Relaxed structures: HfZr3CN3

One point defect at a time was put into HfZr3CN3: C vacancy; N-on-C antisite; N interstitial. The perfect cell has 32 atoms. Its lattice was held, and the atoms relaxed.

A neutral C vacancy in HfZr3CN3 (Amm2), 32-atom cell, relaxed in PBEsol:
{"group": "Imm2", "cell": {"a": 6.473, "b": 12.917, "c": 9.135}, "sites": [["C", "2b", 0, 0.5, 0.4983], ["C", "4d", 0, 0.2475, 0.4984], ["Hf", "2a", 0, 0, 0.2396], ["Hf", "2b", 0, 0.5, 0.2476], ["Hf", "4d", 0, 0.2503, 0.254], ["N", "2a", 0, 0, 0.0033], ["N", "2b", 0, 0.5, 0.0031], ["N", "4d", 0, 0.2517, 0.0025], ["N", "8e", 0.2441, 0.1246, 0.249], ["N", "8e", 0.246, 0.375, 0.25], ["Zr", "2a", 0, 0, 0.7597], ["Zr", "2b", 0, 0.5, 0.7534], ["Zr", "4d", 0, 0.2508, 0.746], ["Zr", "8e", 0.2434, 0.3728, 0.9998], ["Zr", "8e", 0.2471, 0.3744, 0.4999]]}

A neutral N-on-C antisite in HfZr3CN3 (Amm2), 32-atom cell, relaxed in PBEsol:
{"group": "Imm2", "cell": {"a": 6.473, "b": 12.917, "c": 9.135}, "sites": [["C", "2a", 0, 0, 0.4984], ["C", "4d", 0, 0.2508, 0.4984], ["Hf", "2a", 0, 0, 0.2518], ["Hf", "2b", 0, 0.5, 0.249], ["Hf", "4d", 0, 0.2497, 0.2523], ["N", "2a", 0, 0, 0.0027], ["N", "2b", 0, 0.5, 0.0031], ["N", "2b", 0, 0.5, 0.4971], ["N", "4d", 0, 0.2484, 0.0025], ["N", "8e", 0.2443, 0.3755, 0.2501], ["N", "8e", 0.2454, 0.1247, 0.2491], ["Zr", "2a", 0, 0, 0.7486], ["Zr", "2b", 0, 0.5, 0.7505], ["Zr", "4d", 0, 0.2497, 0.7478], ["Zr", "8e", 0.248, 0.3747, 0.5002], ["Zr", "8e", 0.2481, 0.1254, 0.4998]]}

A neutral N interstitial in HfZr3CN3 (Amm2), 32-atom cell, relaxed in PBEsol:
33
Lattice="0 -6.473 0 6.4584 3.2365 4.5673 -6.4584 -3.2365 4.5673" pbc="T T T"
Zr -1.611 -6.297 2.152
N 0.156 -1.638 2.177
N -3.211 -4.756 2.279
N -0.011 -4.756 2.279
N 3.223 -4.813 2.29
Hf 1.617 -3.232 2.251
Hf -1.611 -3.04 2.349
Zr 1.632 -0.024 2.303
N -1.611 -1.111 3.706
Zr 3.23 -4.852 4.543
N -4.868 -3.225 4.536
N 1.646 -3.225 4.536
N 4.847 -3.2 4.528
Zr 3.246 -1.571 4.541
Zr -3.336 -8.121 4.629
C -4.846 -6.453 4.579
C -1.611 -6.469 4.566
Zr -3.245 -4.839 4.571
Zr 0.022 -4.839 4.571
N -1.611 -3.372 4.633
Zr 0.113 -1.648 4.629
C 1.623 0.02 4.579
C 4.847 0.033 4.611
N 3.08 -4.875 6.744
N -3.214 -4.885 6.84
N -0.009 -4.885 6.84
Zr -1.611 -3.221 6.843
Hf 1.619 0.004 6.818
Hf -1.611 -6.453 6.861
Zr 1.604 -3.26 6.87
N 0.012 -1.577 6.857
Zr -0.01 -4.808 9.109
Zr 0.006 -1.615 9.11
